Relaxed structures: SnCSi

Biaxial strain was applied to SnCSi in the (001) plane. Positive strain is tensile. Indices refer to the conventional cell of the ordered crystal (Imm2). The atoms and the rest of the lattice relaxed, so that the only stress is the imposed one.

SnCSi (Imm2), relaxed in HSE06 (our DFT code):
{"group": "Imm2", "cell": {"a": 3.516, "b": 3.676, "c": 15.757}, "sites": [["C", "2a", 0, 0, 0.3309], ["C", "2a", 0, 0, 0.9908], ["Si", "2a", 0, 0, 0.6818], ["Si", "2b", 0, 0.5, 0.7689], ["Sn", "2b", 0, 0.5, 0.0678], ["Sn", "2b", 0, 0.5, 0.4098]]}

SnCSi (Imm2), relaxed in LDA (CP2K):
{"group": "Imm2", "cell": {"a": 3.455, "b": 3.631, "c": 15.621}, "sites": [["C", "2b", 0, 0.5, 0.3312], ["C", "2b", 0, 0.5, 0.9909], ["Si", "2a", 0, 0, 0.7691], ["Si", "2b", 0, 0.5, 0.6813], ["Sn", "2a", 0, 0, 0.0673], ["Sn", "2a", 0, 0, 0.4102]]}

SnCSi (Imm2), -1.2% biaxial strain in the (001) plane, relaxed in r2SCAN (our DFT code):
{"group": "Imm2", "cell": {"a": 3.482, "b": 3.648, "c": 15.973}, "sites": [["C", "2a", 0, 0, 0.3303], ["C", "2a", 0, 0, 0.9911], ["Si", "2a", 0, 0, 0.682], ["Si", "2b", 0, 0.5, 0.7688], ["Sn", "2b", 0, 0.5, 0.068], ["Sn", "2b", 0, 0.5, 0.4097]]}

SnCSi (Imm2), -1.2% biaxial strain in the (001) plane, relaxed in PBEsol (our DFT code):
{"group": "Imm2", "cell": {"a": 3.444, "b": 3.647, "c": 16.016}, "sites": [["C", "2b", 0, 0.5, 0.3305], ["C", "2b", 0, 0.5, 0.9911], ["Si", "2a", 0, 0, 0.7696], ["Si", "2b", 0, 0.5, 0.6828], ["Sn", "2a", 0, 0, 0.0668], ["Sn", "2a", 0, 0, 0.4092]]}

SnCSi (Imm2), -1.2% biaxial strain in the (001) plane, relaxed in r2SCAN+SOC (our DFT code):
{"group": "Imm2", "cell": {"a": 3.482, "b": 3.648, "c": 15.967}, "sites": [["C", "2a", 0, 0, 0.3304], ["C", "2a", 0, 0, 0.9911], ["Si", "2a", 0, 0, 0.682], ["Si", "2b", 0, 0.5, 0.7688], ["Sn", "2b", 0, 0.5, 0.068], ["Sn", "2b", 0, 0.5, 0.4098]]}

SnCSi (Imm2), -1.2% biaxial strain in the (001) plane, relaxed in HSE06 (our DFT code):
{"group": "Imm2", "cell": {"a": 3.475, "b": 3.632, "c": 15.935}, "sites": [["C", "2a", 0, 0, 0.3307], ["C", "2a", 0, 0, 0.9909], ["Si", "2a", 0, 0, 0.6819], ["Si", "2b", 0, 0.5, 0.7693], ["Sn", "2b", 0, 0.5, 0.0674], ["Sn", "2b", 0, 0.5, 0.4097]]}

SnCSi (Imm2), -1.2% biaxial strain in the (001) plane, relaxed in LDA (CP2K):
{"group": "Imm2", "cell": {"a": 3.413, "b": 3.587, "c": 15.785}, "sites": [["C", "2a", 0, 0, 0.3311], ["C", "2a", 0, 0, 0.9909], ["Si", "2a", 0, 0, 0.6814], ["Si", "2b", 0, 0.5, 0.7694], ["Sn", "2b", 0, 0.5, 0.0671], ["Sn", "2b", 0, 0.5, 0.4101]]}

SnCSi (Imm2), +1.2% biaxial strain in the (001) plane, relaxed in r2SCAN (our DFT code):
{"group": "Imm2", "cell": {"a": 3.567, "b": 3.736, "c": 15.642}, "sites": [["C", "2b", 0, 0.5, 0.3307], ["C", "2b", 0, 0.5, 0.9909], ["Si", "2a", 0, 0, 0.7685], ["Si", "2b", 0, 0.5, 0.6819], ["Sn", "2a", 0, 0, 0.0682], ["Sn", "2a", 0, 0, 0.4098]]}

SnCSi (Imm2), +1.2% biaxial strain in the (001) plane, relaxed in PBEsol (our DFT code):
{"group": "Imm2", "cell": {"a": 3.528, "b": 3.735, "c": 15.641}, "sites": [["C", "2a", 0, 0, 0.3307], ["C", "2a", 0, 0, 0.9911], ["Si", "2a", 0, 0, 0.6828], ["Si", "2b", 0, 0.5, 0.7693], ["Sn", "2b", 0, 0.5, 0.067], ["Sn", "2b", 0, 0.5, 0.4092]]}

SnCSi (Imm2), +1.2% biaxial strain in the (001) plane, relaxed in r2SCAN+SOC (our DFT code):
{"group": "Imm2", "cell": {"a": 3.566, "b": 3.736, "c": 15.634}, "sites": [["C", "2b", 0, 0.5, 0.3307], ["C", "2b", 0, 0.5, 0.9909], ["Si", "2a", 0, 0, 0.7684], ["Si", "2b", 0, 0.5, 0.6819], ["Sn", "2a", 0, 0, 0.0683], ["Sn", "2a", 0, 0, 0.4098]]}

SnCSi (Imm2), +1.2% biaxial strain in the (001) plane, relaxed in HSE06 (our DFT code):
{"group": "Imm2", "cell": {"a": 3.559, "b": 3.72, "c": 15.582}, "sites": [["C", "2a", 0, 0, 0.3311], ["C", "2a", 0, 0, 0.9907], ["Si", "2a", 0, 0, 0.6815], ["Si", "2b", 0, 0.5, 0.7686], ["Sn", "2b", 0, 0.5, 0.0682], ["Sn", "2b", 0, 0.5, 0.4099]]}

SnCSi (Imm2), +1.2% biaxial strain in the (001) plane, relaxed in LDA (CP2K):
{"group": "Imm2", "cell": {"a": 3.496, "b": 3.674, "c": 15.454}, "sites": [["C", "2b", 0, 0.5, 0.3313], ["C", "2b", 0, 0.5, 0.9908], ["Si", "2a", 0, 0, 0.7689], ["Si", "2b", 0, 0.5, 0.6813], ["Sn", "2a", 0, 0, 0.0675], ["Sn", "2a", 0, 0, 0.4102]]}

SnCSi (Imm2), +2.4% biaxial strain in the (001) plane, relaxed in r2SCAN (our DFT code):
{"group": "Imm2", "cell": {"a": 3.609, "b": 3.781, "c": 15.478}, "sites": [["C", "2a", 0, 0, 0.3309], ["C", "2a", 0, 0, 0.9907], ["Si", "2a", 0, 0, 0.6818], ["Si", "2b", 0, 0.5, 0.7683], ["Sn", "2b", 0, 0.5, 0.0684], ["Sn", "2b", 0, 0.5, 0.4099]]}

SnCSi (Imm2), +2.4% biaxial strain in the (001) plane, relaxed in PBEsol (our DFT code):
{"group": "Imm2", "cell": {"a": 3.57, "b": 3.78, "c": 15.47}, "sites": [["C", "2b", 0, 0.5, 0.3308], ["C", "2b", 0, 0.5, 0.991], ["Si", "2a", 0, 0, 0.7693], ["Si", "2b", 0, 0.5, 0.6829], ["Sn", "2a", 0, 0, 0.0669], ["Sn", "2a", 0, 0, 0.4091]]}

SnCSi (Imm2), +2.4% biaxial strain in the (001) plane, relaxed in r2SCAN+SOC (our DFT code):
{"group": "Imm2", "cell": {"a": 3.609, "b": 3.78, "c": 15.471}, "sites": [["C", "2a", 0, 0, 0.331], ["C", "2a", 0, 0, 0.9907], ["Si", "2a", 0, 0, 0.6818], ["Si", "2b", 0, 0.5, 0.7683], ["Sn", "2b", 0, 0.5, 0.0684], ["Sn", "2b", 0, 0.5, 0.4099]]}

SnCSi (Imm2), +2.4% biaxial strain in the (001) plane, relaxed in HSE06 (our DFT code):
{"group": "Imm2", "cell": {"a": 3.602, "b": 3.764, "c": 15.409}, "sites": [["C", "2a", 0, 0, 0.3314], ["C", "2a", 0, 0, 0.9905], ["Si", "2a", 0, 0, 0.6812], ["Si", "2b", 0, 0.5, 0.7683], ["Sn", "2b", 0, 0.5, 0.0686], ["Sn", "2b", 0, 0.5, 0.4101]]}

SnCSi (Imm2), +2.4% biaxial strain in the (001) plane, relaxed in LDA (CP2K):
{"group": "Imm2", "cell": {"a": 3.538, "b": 3.718, "c": 15.283}, "sites": [["C", "2b", 0, 0.5, 0.3314], ["C", "2b", 0, 0.5, 0.9907], ["Si", "2a", 0, 0, 0.7687], ["Si", "2b", 0, 0.5, 0.6813], ["Sn", "2a", 0, 0, 0.0677], ["Sn", "2a", 0, 0, 0.4102]]}

SnCSi (Imm2), +2.4% biaxial strain in the (001) plane, other dimensions held, relaxed in r2SCAN (our DFT code):
{"group": "Imm2", "cell": {"a": 3.609, "b": 3.781, "c": 15.808}, "sites": [["C", "2b", 0, 0.5, 0.3308], ["C", "2b", 0, 0.5, 0.9908], ["Si", "2a", 0, 0, 0.7682], ["Si", "2b", 0, 0.5, 0.6818], ["Sn", "2a", 0, 0, 0.0684], ["Sn", "2a", 0, 0, 0.41]]}

SnCSi (Imm2), +2.4% biaxial strain in the (001) plane, other dimensions held, relaxed in PBEsol (our DFT code):
{"group": "Imm2", "cell": {"a": 3.57, "b": 3.78, "c": 15.814}, "sites": [["C", "2b", 0, 0.5, 0.3308], ["C", "2b", 0, 0.5, 0.991], ["Si", "2a", 0, 0, 0.7691], ["Si", "2b", 0, 0.5, 0.6827], ["Sn", "2a", 0, 0, 0.0671], ["Sn", "2a", 0, 0, 0.4094]]}

SnCSi (Imm2), +2.4% biaxial strain in the (001) plane, other dimensions held, relaxed in r2SCAN+SOC (our DFT code):
{"group": "Imm2", "cell": {"a": 3.609, "b": 3.78, "c": 15.801}, "sites": [["C", "2b", 0, 0.5, 0.3308], ["C", "2b", 0, 0.5, 0.9908], ["Si", "2a", 0, 0, 0.7682], ["Si", "2b", 0, 0.5, 0.6817], ["Sn", "2a", 0, 0, 0.0685], ["Sn", "2a", 0, 0, 0.4101]]}

SnCSi (Imm2), +2.4% biaxial strain in the (001) plane, other dimensions held, relaxed in HSE06 (our DFT code):
{"group": "Imm2", "cell": {"a": 3.602, "b": 3.764, "c": 15.754}, "sites": [["C", "2a", 0, 0, 0.3313], ["C", "2a", 0, 0, 0.9906], ["Si", "2a", 0, 0, 0.6811], ["Si", "2b", 0, 0.5, 0.7682], ["Sn", "2b", 0, 0.5, 0.0685], ["Sn", "2b", 0, 0.5, 0.4102]]}

SnCSi (Imm2), +2.4% biaxial strain in the (001) plane, other dimensions held, relaxed in LDA (CP2K):
{"group": "Imm2", "cell": {"a": 3.538, "b": 3.718, "c": 15.622}, "sites": [["C", "2b", 0, 0.5, 0.3313], ["C", "2b", 0, 0.5, 0.9907], ["Si", "2a", 0, 0, 0.7687], ["Si", "2b", 0, 0.5, 0.6812], ["Sn", "2a", 0, 0, 0.0677], ["Sn", "2a", 0, 0, 0.4104]]}
